Relaxed structures: Ti3Ta2NbC6

Biaxial strain was applied to Ti3Ta2NbC6 in the (0001) plane. Positive strain is tensile. The atoms and the rest of the lattice relaxed, so that the only stress is the imposed one.

Ti3Ta2NbC6 (P3m1), +0.8% biaxial strain in the (0001) plane, relaxed in PBEsol (VASP):
{"group": "P3m1", "cell": {"a": 3.122, "c": 15.051}, "sites": [["C", "1a", 0, 0, 0.084], ["C", "1a", 0, 0, 0.5805], ["C", "1b", "1/3", "2/3", 0.2468], ["C", "1b", "1/3", "2/3", 0.7508], ["C", "1c", "2/3", "1/3", 0.417], ["C", "1c", "2/3", "1/3", 0.9208], ["Nb", "1a", 0, 0, 0.3317], ["Ta", "1a", 0, 0, 0.837], ["Ta", "1c", "2/3", "1/3", 0.6646], ["Ti", "1b", "1/3", "2/3", 0.0039], ["Ti", "1b", "1/3", "2/3", 0.4983], ["Ti", "1c", "2/3", "1/3", 0.1647]]}

Ti3Ta2NbC6 (P3m1), +1.6% biaxial strain in the (0001) plane, relaxed in PBEsol (VASP):
{"group": "P3m1", "cell": {"a": 3.146, "c": 14.971}, "sites": [["C", "1a", 0, 0, 0.084], ["C", "1a", 0, 0, 0.5807], ["C", "1b", "1/3", "2/3", 0.2469], ["C", "1b", "1/3", "2/3", 0.7508], ["C", "1c", "2/3", "1/3", 0.4169], ["C", "1c", "2/3", "1/3", 0.9205], ["Nb", "1a", 0, 0, 0.3316], ["Ta", "1a", 0, 0, 0.8371], ["Ta", "1c", "2/3", "1/3", 0.6645], ["Ti", "1b", "1/3", "2/3", 0.004], ["Ti", "1b", "1/3", "2/3", 0.4983], ["Ti", "1c", "2/3", "1/3", 0.1647]]}

Ti3Ta2NbC6 (P3m1), +2.4% biaxial strain in the (0001) plane, relaxed in PBEsol (VASP):
{"group": "P3m1", "cell": {"a": 3.171, "c": 14.889}, "sites": [["C", "1a", 0, 0, 0.084], ["C", "1a", 0, 0, 0.5808], ["C", "1b", "1/3", "2/3", 0.2471], ["C", "1b", "1/3", "2/3", 0.7508], ["C", "1c", "2/3", "1/3", 0.4168], ["C", "1c", "2/3", "1/3", 0.9203], ["Nb", "1a", 0, 0, 0.3316], ["Ta", "1a", 0, 0, 0.8372], ["Ta", "1c", "2/3", "1/3", 0.6644], ["Ti", "1b", "1/3", "2/3", 0.0041], ["Ti", "1b", "1/3", "2/3", 0.4983], ["Ti", "1c", "2/3", "1/3", 0.1646]]}

Ti3Ta2NbC6 (P3m1), +2.4% biaxial strain in the (0001) plane, other dimensions held, relaxed in PBEsol (VASP):
{"group": "P3m1", "cell": {"a": 3.171, "c": 15.127}, "sites": [["C", "1a", 0, 0, 0.0838], ["C", "1a", 0, 0, 0.5812], ["C", "1b", "1/3", "2/3", 0.2473], ["C", "1b", "1/3", "2/3", 0.7507], ["C", "1c", "2/3", "1/3", 0.4169], ["C", "1c", "2/3", "1/3", 0.9198], ["Nb", "1a", 0, 0, 0.3318], ["Ta", "1a", 0, 0, 0.8368], ["Ta", "1c", "2/3", "1/3", 0.6646], ["Ti", "1b", "1/3", "2/3", 0.0037], ["Ti", "1b", "1/3", "2/3", 0.4985], ["Ti", "1c", "2/3", "1/3", 0.1647]]}
